Crystal record: PdNi5Sn2 (Pmm2)

PdNi5Sn2 was modelled from PdAg5Sn2 (Pmm2; itself made from Ag3Sn by substitution) by replacing Ag by Ni.

VASP relaxed the cell in PBE, with PBE PAW potentials (Ni, Pd, Sn_d), a 500 eV cutoff, Gaussian smearing of 0.1 eV. A copy was also relaxed with the machine-learned potential PET-OMat-S.

Computing times, on virtual CPUs of a shared server
Method | k-points | One run
PBE (VASP) | 8×7×7 | 4.3 min on 1 CPU
rSCAN (VASP) | 8×7×7 | 3.8 min on 6 CPUs
PET-OMat-S | n/a | under 1 s on 1 CPU
One run is the wall time to compute the 8-atom cell from scratch, at fixed geometry with those k-points, plus any analysis of its bands, orbitals and charges, which differs between methods.

The density of states is a broadened average over interpolated bands, and can be 20% or more from the value at the Fermi level itself. The properties listed below are for a state with no moment on Ni.

data_PdNi5Sn2
_symmetry_space_group_name_H-M 'Pmm2'
_symmetry_Int_Tables_number 25
_cell_length_a 4.334
_cell_length_b 5.508
_cell_length_c 4.571
_cell_angle_alpha 90
_cell_angle_beta 90
_cell_angle_gamma 90
loop_
_atom_site_label
_atom_site_fract_x
_atom_site_fract_y
_atom_site_fract_z
Pd1 0 0.5 0.307
Ni1 0.5 0 0.6934
Ni2 0 0.2372 0.8228
Ni3 0.5 0.2402 0.1703
Sn1 0 0 0.324
Sn2 0.5 0.5 0.6895

Property | PBE | PET-OMat-S
Formation energy (eV/atom) | −0.208 | −0.198
Volume per atom (Å³) | 13.64 | 13.56
Bulk modulus (GPa) | n/a | 160
Density of states at E_F (states/eV per atom) | 0.65 | n/a

It has no band gap in PBE, and the states at the Fermi level are mainly Ni d.

At 0 K, PET-OMat-S finds no imaginary vibration in a supercell of 64 atoms.